Hexagonal HfAuGa from first principles

HfAuGa was built from HfRhGa (P-62m) by replacing Rh by Au.

The geometry is from r2SCAN (our DFT code, 500 eV cutoff) under symmetry constraints. Values from the hybrid HSE06 (our DFT code) and PBEsol (our DFT code) follow a separate relaxation.

Computing times, on virtual CPUs of a shared AMD EPYC server
Method | k-points | One run
r2SCAN (our DFT code) | 5×5×9 | 85 s on 1 CPU
r2SCAN (VASP) | 5×5×9 | not given
PBEsol (our DFT code) | 5×5×9 | 51 s on 1 CPU
OFR2 (VASP) | 5×5×9 | not given
HSE06 (our DFT code) | 5×5×9 | 74 s on 8 CPUs
One run is the wall time to compute the 9-atom cell from scratch, at fixed geometry with those k-points, plus any analysis of its bands, orbitals and charges, which differs between methods.

A machine-learned potential finds that this structure, once disturbed, distorts and gains at least 25 meV per atom. r2SCAN: This metal's shear constants change too much with the k-mesh or smearing to give. HSE06 tends to make a metal's bands too wide and its moments too large, so a GGA is often nearer to measurement. The density of states is a broadened average over interpolated bands, and can be 20% or more from the value at the Fermi level itself.

The crystal is hexagonal (P-62m). Its primitive cell in extended XYZ format, in Å:
9
Lattice="7.4706 0 0 -3.7353 6.4697 0 0 0 3.3625" pbc="T T T"
Ga -1.057 1.83 1.681
Ga 2.113 0 1.681
Ga 2.679 4.64 1.681
Au 0 0 0
Au 3.735 2.157 1.681
Au 0 4.313 1.681
Hf -2.334 4.043 0
Hf 4.668 0 0
Hf 1.401 2.427 0

Property | Method and value
Formation energy (eV/atom) | r2SCAN gives −0.458, HSE06 gives −0.464, PBEsol gives −0.478
Volume per atom (Å³) | r2SCAN gives 18.06, HSE06 gives 18.17, PBEsol gives 17.74
Bulk modulus (GPa) | r2SCAN gives 141, HSE06 gives 138, PBEsol gives 143
Density of states at E_F (states/eV per atom) | r2SCAN gives 0.53, HSE06 gives 0.41, PBEsol gives 0.58

It has no band gap in r2SCAN. It has none in HSE06 either. r2SCAN+SOC in our DFT code has no result, as it relaxes the crystal to another structure.

At 0 K, PBEsol finds no imaginary vibration at the zone centre, though the machine-learned potential MACE-MPA-0 finds it unstable, with imaginary vibration in a supercell of 36 atoms (down to 43i cm⁻¹).